Trigonal ZrW2Cr2MoN6 from first principles

ZrW2Cr2MoN6 was built from ZrW2Mo3N6 (P312; itself made from MoN by substitution) by replacing 66.7% of the Mo by Cr in an ordered pattern.

Method
Structure relaxed by PBEsol in the program VASP. Relaxed separately: the machine-learned potential MACE-MPA-0 and MS-PBEl (VASP).

Computing times, on virtual CPUs of a shared Intel Xeon server
Method | k-points | One run
PBEsol (VASP) | 8×8×6 | not given
r2SCAN (Quantum ESPRESSO) | 8×8×6 | 10 min on 16 CPUs
MS-PBEl (VASP) | 8×8×6 | not given
sX-LDA (VASP) | 4×4×3 | not given
HSE06 (VASP) | 4×4×3 | not given
MACE-MPA-0 | n/a | under 1 s on 1 CPU
PBEsol+DMFT (w2dynamics) | 10×10×8 | not given
One run is the wall time to compute the 12-atom cell from scratch, at fixed geometry with those k-points, plus any analysis of its bands, orbitals and charges, which differs between methods. DMFT's k-points and times are for primitive cells, which can have fewer atoms, and one run covers its bands and all the iterations of its loop.

A machine-learned potential finds that this structure, once disturbed, distorts and gains at least 13 meV per atom. The properties listed below are for a state with no moment on Cr. MS-PBEl is a meta-GGA “made simple”, meant for molecules on metals. The density of states is a broadened average over interpolated bands, and can be 20% or more from the value at the Fermi level itself.

Properties
Property | PBEsol | MACE-MPA-0 | MS-PBEl
Formation energy (eV/atom) | −0.681 | −0.477 | −0.313
Volume per atom (Å³) | 9.68 | 9.94 | 9.88
Bulk modulus (GPa) | n/a | 303 | n/a
Density of states within 0.4 eV of E_F (states/eV per atom) | 0.56 | n/a | 0.54

It has no band gap in PBEsol. Dynamical mean-field theory (PBEsol+DMFT in w2dynamics; U = 5.7 eV and J = 0.7 eV on Cr d; U = 3.7 eV and J = 0.53 eV on Mo d; a static U of 6 eV on N p) describes the paramagnet at 600 K. Such results depend on U and J, and some true Mott insulators stay metals. The paramagnet is a Fermi liquid. It has a mass enhancement of 1.3 and no large unscreened d moment.

Stability
At 0 K, MACE-MPA-0 finds a vibration that is very soft or unstable.

Structure
{"space_group": "P312 (No. 149)", "abc_angstrom": [4.91, 4.91, 5.563], "angles": [90, 90, 120], "sites": [["N", "6l", 0.34, 0.0006, 0.2551], ["Zr", "1a", 0, 0, 0], ["Cr", "1b", 0, 0, 0.5], ["Cr", "1c", 0.3333, 0.6667, 0], ["Mo", "1d", 0.3333, 0.6667, 0.5], ["W", "1e", 0.6667, 0.3333, 0], ["W", "1f", 0.6667, 0.3333, 0.5]]}